Relaxed structures: Pb3Sn2HgTe6

One point defect at a time was put into Pb3Sn2HgTe6: Sn vacancy (site 1 of 2); H interstitial. The perfect cell has 24 atoms. Its lattice was held, and the atoms relaxed.

Pb3Sn2HgTe6 (Pm), relaxed in PBEsol (our DFT code):
{"group": "Pm", "cell": {"a": 7.736, "b": 4.458, "c": 10.957, "beta": 90.43}, "sites": [["Hg", "1b", 0.1661, 0.5, 0.1664], ["Pb", "1a", 0.0002, 0, 0.4995], ["Pb", "1b", 0.4984, 0.5, 0.4933], ["Pb", "1b", 0.8343, 0.5, 0.8402], ["Sn", "1a", 0.3339, 0, 0.8383], ["Sn", "1a", 0.6665, 0, 0.1643], ["Te", "1a", 0.0107, 0, 0.0112], ["Te", "1a", 0.3263, 0, 0.3185], ["Te", "1a", 0.6616, 0, 0.6687], ["Te", "1b", 0.1722, 0.5, 0.6718], ["Te", "1b", 0.4956, 0.5, 0.0026], ["Te", "1b", 0.8343, 0.5, 0.3251]]}

Pb3Sn2HgTe6 (Pm), relaxed in LDA (CP2K):
{"group": "Pm", "cell": {"a": 7.66, "b": 4.421, "c": 10.822, "beta": 90.48}, "sites": [["Hg", "1b", 0.166, 0.5, 0.1663], ["Pb", "1a", 0, 0, 0.5003], ["Pb", "1b", 0.499, 0.5, 0.4935], ["Pb", "1b", 0.8338, 0.5, 0.8395], ["Sn", "1a", 0.334, 0, 0.8368], ["Sn", "1a", 0.6665, 0, 0.1654], ["Te", "1a", 0.0087, 0, 0.0092], ["Te", "1a", 0.3271, 0, 0.3212], ["Te", "1a", 0.6627, 0, 0.6681], ["Te", "1b", 0.171, 0.5, 0.6705], ["Te", "1b", 0.4967, 0.5, 0.0021], ["Te", "1b", 0.8345, 0.5, 0.327]]}

A neutral Sn vacancy (site 1 of 2) in Pb3Sn2HgTe6 (Pm), 24-atom cell, relaxed in PBEsol (our DFT code):
23
Lattice="7.7361 4.458 -0.0293 -7.7361 4.458 0.0293 -0.0414 -4.458 10.9565" pbc="T T T"
Te -3.898 2.274 0.061
Te -7.635 4.458 0.147
Te -3.898 6.642 0.061
Te -0.037 4.458 0.163
Sn -2.616 4.458 1.688
Hg 1.278 2.276 1.802
Sn 5.152 4.458 1.787
Hg 1.278 6.64 1.802
Te 2.562 4.458 3.43
Te -1.3 2.211 3.54
Te -5.235 4.458 3.505
Te -1.3 6.705 3.54
Pb 3.832 2.193 5.4
Pb -3.904 2.265 5.429
Pb -0.005 0 5.479
Pb 0.003 4.458 5.655
Te -2.655 0 7.347
Te 5.097 0 7.284
Te 1.334 -2.215 7.392
Te 1.334 2.215 7.392
Pb -1.31 -2.244 9.185
Sn -5.201 0 9.175
Pb -1.31 2.244 9.185

A neutral Sn vacancy (site 1 of 2) in Pb3Sn2HgTe6 (Pm), 24-atom cell, relaxed in LDA (CP2K):
23
Lattice="7.6601 4.4208 -0.0322 -7.6601 4.4208 0.0322 -0.0455 -4.4208 10.8219" pbc="T T T"
Te -3.861 2.236 0.04
Te 3.799 2.185 0.007
Te -7.573 4.421 0.131
Te -0.018 4.421 0.12
Sn -2.585 4.421 1.63
Hg 1.264 2.246 1.785
Sn 5.099 4.421 1.8
Hg 1.264 6.595 1.785
Te 2.528 4.421 3.422
Te -1.286 2.202 3.519
Te -5.174 4.421 3.494
Te -1.286 6.64 3.519
Pb 3.799 2.174 5.334
Pb -0.012 0 5.386
Pb -3.861 2.247 5.367
Pb -0.01 4.421 5.629
Te -2.617 0 7.247
Te 5.038 0 7.203
Te 1.307 -2.189 7.289
Te 1.307 2.189 7.289
Sn -5.149 0 9.049
Pb -1.305 -2.217 9.071
Pb -1.305 2.217 9.071

A neutral H interstitial in Pb3Sn2HgTe6 (Pm), 24-atom cell, relaxed in PBEsol (our DFT code):
25
Lattice="7.7361 4.458 -0.0293 -7.7361 4.458 0.0293 -0.0414 -4.458 10.9565" pbc="T T T"
Te 3.757 2.229 0.011
Te -3.907 2.229 0.135
Te 0.024 -0.032 0.161
Te 0.024 4.49 0.161
Sn 5.072 4.318 1.789
Sn -2.664 4.598 1.818
Hg 1.235 2.229 1.855
Hg 1.258 6.687 1.896
Te 2.471 -0.009 3.576
Te -1.393 2.229 3.56
Te 6.365 2.229 3.587
Te 2.471 4.467 3.576
H -0.248 2.229 4.883
Pb 3.775 2.229 5.428
Pb -3.924 2.229 5.48
Pb -0.016 -0.194 5.635
Pb -0.016 4.652 5.635
Te -2.689 -0.025 7.401
Te 5.047 0.025 7.371
Te 1.216 2.229 7.361
Te 1.337 -2.229 7.521
Sn 2.506 0.128 9.248
Pb -1.346 -2.229 9.316
Sn -5.231 -0.128 9.278
Pb -1.372 2.229 9.264

A neutral H interstitial in Pb3Sn2HgTe6 (Pm), 24-atom cell, relaxed in LDA (CP2K):
25
Lattice="7.6601 4.4208 -0.0322 -7.6601 4.4208 0.0322 -0.0455 -4.4208 10.8219" pbc="T T T"
Te 3.734 2.21 0.005
Te 0.014 -0.025 0.134
Te -3.86 2.21 0.124
Te 0.014 4.446 0.134
Hg 1.209 2.21 1.838
Sn 5.03 4.274 1.78
Sn -2.63 4.568 1.813
Hg 1.244 6.631 1.867
Te 2.451 -0.001 3.547
Te -1.409 2.21 3.514
Te 2.451 4.421 3.547
Te 6.313 2.21 3.567
H -0.339 2.21 4.888
Pb -3.897 2.21 5.407
Pb 3.747 2.21 5.366
Pb -0.004 -0.184 5.576
Pb -0.004 4.605 5.576
Te -2.65 -0.016 7.292
Te 5.01 0.016 7.26
Te 1.212 2.21 7.272
Te 1.303 -2.21 7.4
Sn 2.494 0.121 9.123
Pb -1.361 2.21 9.141
Pb -1.341 -2.21 9.188
Sn -5.166 -0.121 9.155
